Relaxed structures: AlB2

In AlB2, every Al atom was replaced by Mg, Ti or Ta. Each began in the structure of AlB2, and the atoms and the lattice relaxed within its symmetry.

MgB2 (P6/mmm), held on the lattice of AlB2, relaxed in PBEsol (VASP):
{"group": "P6/mmm", "cell": {"a": 3.0, "c": 3.263}, "sites": [["B", "2d", "1/3", "2/3", 0.5], ["Mg", "1a", 0, 0, 0]]}
